Relaxed structures: ScCo2BSi

Films of ScCo2BSi with (100) faces were cut to different thicknesses. Each has the bulk's composition, and bare surfaces. The in-plane lattice was held at the bulk's, and all atoms relaxed.

ScCo2BSi (I4mm), relaxed in r2SCAN (VASP):
{"group": "I4mm", "cell": {"a": 3.62, "c": 8.872}, "sites": [["B", "2a", 0, 0, 0.3787], ["Co", "4b", 0, 0.5, 0.2687], ["Sc", "2a", 0, 0, 0.9993], ["Si", "2a", 0, 0, 0.6242]]}

ScCo2BSi (I4mm), relaxed in PBEsol (Quantum ESPRESSO):
{"group": "I4mm", "cell": {"a": 3.595, "c": 8.849}, "sites": [["B", "2a", 0, 0, 0.3791], ["Co", "4b", 0, 0.5, 0.2693], ["Sc", "2a", 0, 0, 0.9995], ["Si", "2a", 0, 0, 0.6226]]}

The (100) surface of ScCo2BSi (I4mm), 3.6 Å film, relaxed in r2SCAN (VASP):
10
Lattice="8.8712 0 0 0 3.6201 0 0 0 14.7985" pbc="T T F"
Si 0.745 1.81 6.128
Co 2.059 0 6.151
Sc 4.951 1.81 6.641
Co 6.969 0 7.141
B 7.806 1.81 7.208
B 3.371 0 7.591
Co 2.533 1.81 7.657
Sc 0.516 0 8.158
Co 6.494 1.81 8.647
Si 5.18 0 8.67

The (100) surface of ScCo2BSi (I4mm), 3.6 Å film, relaxed in PBEsol (Quantum ESPRESSO):
10
Lattice="8.8489 0 0 0 3.5947 0 0 0 14.7985" pbc="T T F"
Si 0.777 1.797 6.117
Co 2.097 0 6.186
Sc 4.87 1.797 6.678
Co 6.941 0 7.09
B 7.788 1.797 7.144
B 3.364 0 7.654
Co 2.516 1.797 7.708
Sc 0.445 0 8.12
Co 6.522 1.797 8.613
Si 5.202 0 8.682

The (100) surface of ScCo2BSi (I4mm), 5.4 Å film, relaxed in r2SCAN (VASP):
15
Lattice="8.8712 0 0 0 3.6201 0 0 0 16.597" pbc="T T F"
Si 1.06 1.81 6.31
Co 2.336 0 6.595
Co 6.963 0 6.558
Sc 4.298 1.81 6.6
B 7.865 1.81 6.695
Sc 0.06 0 8.298
B 3.372 0 8.298
Si 5.545 0 8.298
Co 2.342 1.81 8.298
Co 6.792 1.81 8.298
B 7.865 1.81 9.901
Co 2.336 0 10.002
Co 6.963 0 10.039
Sc 4.298 1.81 9.997
Si 1.06 1.81 10.287

The (100) surface of ScCo2BSi (I4mm), 5.4 Å film, relaxed in PBEsol (Quantum ESPRESSO):
15
Lattice="8.8489 0 0 0 3.5947 0 0 0 16.597" pbc="T T F"
Si 1.051 1.797 6.318
Co 2.338 0 6.604
Co 6.946 0 6.562
Sc 4.291 1.797 6.612
B 7.845 1.797 6.705
Sc 0.053 0 8.298
B 3.371 0 8.298
Si 5.519 0 8.298
Co 2.343 1.797 8.298
Co 6.771 1.797 8.298
B 7.845 1.797 9.892
Co 2.338 0 9.993
Co 6.946 0 10.035
Sc 4.291 1.797 9.985
Si 1.051 1.797 10.279

The (100) surface of ScCo2BSi (I4mm), 7.2 Å film, relaxed in r2SCAN (VASP):
20
Lattice="8.8712 0 0 0 3.6201 0 0 0 18.3954" pbc="T T F"
Si 1.066 1.81 6.342
Co 6.974 0 6.545
Co 2.35 0 6.611
Sc 4.288 1.81 6.59
B 7.872 1.81 6.702
Si 5.537 0 8.239
Sc 0.024 0 8.288
B 3.362 0 8.324
Co 2.36 1.81 8.299
Co 6.792 1.81 8.307
Co 2.356 0 10.089
Co 6.795 0 10.096
Sc 4.459 1.81 10.107
B 7.798 1.81 10.071
Si 1.101 1.81 10.156
B 3.436 0 11.693
Sc 8.724 0 11.805
Co 6.786 1.81 11.784
Co 2.538 1.81 11.851
Si 5.502 0 12.053

The (100) surface of ScCo2BSi (I4mm), 7.2 Å film, relaxed in PBEsol (Quantum ESPRESSO):
20
Lattice="8.8489 0 0 0 3.5947 0 0 0 18.3954" pbc="T T F"
Si 1.06 1.797 6.349
Co 2.352 0 6.624
Co 6.955 0 6.562
Sc 4.281 1.797 6.604
B 7.848 1.797 6.72
Sc 0.021 0 8.285
B 3.362 0 8.331
Si 5.508 0 8.252
Co 2.36 1.797 8.3
Co 6.774 1.797 8.321
Co 2.349 0 10.075
Co 6.785 0 10.096
Si 1.084 1.797 10.144
Sc 4.446 1.797 10.111
B 7.786 1.797 10.065
B 3.424 0 11.675
Sc 8.706 0 11.791
Co 2.531 1.797 11.833
Co 6.777 1.797 11.771
Si 5.485 0 12.047
